Relaxed structures: Co2NiSi6

In Co2NiSi6, one Si atom in 24 (next to 4 Co) was replaced by Zn, Ge or Sn. All runs used one cell of 36 atoms, in which the atoms and the lattice relaxed.

Co2NiSi6 (C2/m), relaxed in PBEsol:
{"group": "C2/m", "cell": {"a": 5.329, "b": 5.323, "c": 8.418, "beta": 108.43}, "sites": [["Co", "4i", 0.1657, 0.5, 0.3316], ["Ni", "2a", 0, 0, 0], ["Si", "4h", 0, 0.2497, 0.5], ["Si", "8j", 0.1649, 0.2502, 0.8296]]}

Zn substituting for Si (next to 4 Co) in Co2NiSi6 (C2/m), 1 in 24, relaxed in PBEsol:
36
Lattice="-0.0046 -7.5452 0.0036 7.5452 0.0046 -0.0036 -1.8913 -1.8913 8.0158" pbc="T T T"
Ni 3.758 -7.532 0.002
Ni 0.004 -3.779 0.002
Ni 3.763 -3.781 0.018
Si 5.66 -7.54 1.321
Si 0.005 -1.88 1.348
Si 1.878 -7.542 1.368
Si 0.002 -5.664 1.363
Si 3.76 -5.661 1.373
Si 1.88 -3.776 1.372
Si 5.66 -3.774 1.376
Si 3.763 -1.878 1.359
Co 5.656 -5.721 2.61
Co 5.659 -1.819 2.598
Co 1.88 -5.659 2.662
Co 1.883 -1.886 2.651
Si 1.88 -7.546 4.01
Si 5.65 -7.544 4.008
Si -0.011 -5.655 4.01
Si 3.775 -5.654 4.013
Si 1.883 -3.771 4.008
Zn 5.65 -3.766 4.006
Si -0.008 -1.896 4.003
Si 3.778 -1.894 4.006
Co -0.007 -7.546 5.358
Co 3.765 -7.545 5.365
Co 0.06 -3.778 5.406
Co 3.703 -3.775 5.414
Si 5.655 -7.542 6.644
Si 5.658 -3.777 6.636
Si -0.001 -1.881 6.643
Si 1.875 -7.545 6.652
Si -0.003 -5.668 6.656
Si 3.759 -5.666 6.668
Si 1.878 -3.781 6.695
Si 3.762 -1.879 6.653
Ni -1.885 -9.429 8.002

Ge substituting for Si (next to 4 Co) in Co2NiSi6 (C2/m), 1 in 24, relaxed in PBEsol:
36
Lattice="-0.0038 -7.5491 0.0012 7.5491 0.0038 -0.0012 -1.8895 -1.8895 8.0004" pbc="T T T"
Ni 0.001 -7.544 0.001
Ni 3.766 -7.542 0.001
Ni 0.004 -3.78 0.001
Ni 3.767 -3.778 0.001
Si 5.658 -7.546 1.349
Si 5.66 -3.775 1.335
Si 1.884 -7.547 1.365
Si -0.001 -5.663 1.364
Si 3.768 -5.661 1.363
Si 1.887 -3.776 1.365
Si 0.001 -1.885 1.359
Si 3.77 -1.883 1.356
Co 5.658 -5.683 2.634
Co 1.887 -1.888 2.649
Co 5.66 -1.861 2.628
Co 1.885 -5.66 2.655
Si 1.883 -7.549 4.001
Si 5.655 -7.547 3.998
Si 0.014 -5.68 4.001
Si 3.756 -5.678 4.002
Si 1.885 -3.772 4.003
Ge 5.657 -3.77 4
Si 0.016 -1.873 3.998
Si 3.758 -1.871 4
Co -0.006 -7.551 5.347
Co 3.771 -7.549 5.352
Co 0.021 -3.775 5.367
Co 3.748 -3.773 5.372
Si 1.881 -7.55 6.637
Si 5.659 -7.549 6.635
Si -0.003 -5.665 6.638
Si 3.768 -5.664 6.641
Si -0.002 -1.884 6.637
Si 3.77 -1.883 6.643
Si 1.883 -3.775 6.652
Si 5.662 -3.773 6.664

Sn substituting for Si (next to 4 Co) in Co2NiSi6 (C2/m), 1 in 24, relaxed in PBEsol:
36
Lattice="-0.0022 -7.5907 0.0022 7.5907 0.0022 -0.0022 -1.9006 -1.9006 8.0391" pbc="T T T"
Ni 3.77 -7.567 0.001
Ni 0.016 -3.813 0.001
Ni 3.777 -3.816 0.017
Si 5.694 -7.584 1.3
Si 5.695 -3.804 1.291
Si 3.781 -1.886 1.35
Si 1.894 -7.583 1.374
Si 0.01 -5.701 1.367
Si 3.78 -5.7 1.376
Si 1.895 -3.802 1.383
Si 0.012 -1.887 1.354
Co 5.692 -5.775 2.598
Co 5.692 -1.818 2.576
Co 1.895 -5.69 2.676
Co 1.897 -1.899 2.656
Si 1.895 -7.592 4.021
Si 5.685 -7.594 4.007
Si 0.041 -5.738 4.021
Si 3.75 -5.739 4.026
Si 1.899 -3.791 4.032
Sn 5.685 -3.789 4.018
Si 0.045 -1.857 4.013
Si 3.748 -1.853 4.018
Co -0.008 -7.592 5.365
Co 3.793 -7.592 5.383
Co 0.08 -3.798 5.441
Co 3.713 -3.796 5.461
Si 1.886 -7.591 6.667
Si 5.696 -7.59 6.656
Si 0.004 -5.707 6.674
Si 3.781 -5.706 6.685
Si 1.889 -3.8 6.739
Si 5.7 -3.799 6.746
Si 0.005 -1.886 6.663
Si 3.782 -1.885 6.687
Ni -1.881 -9.474 8.025
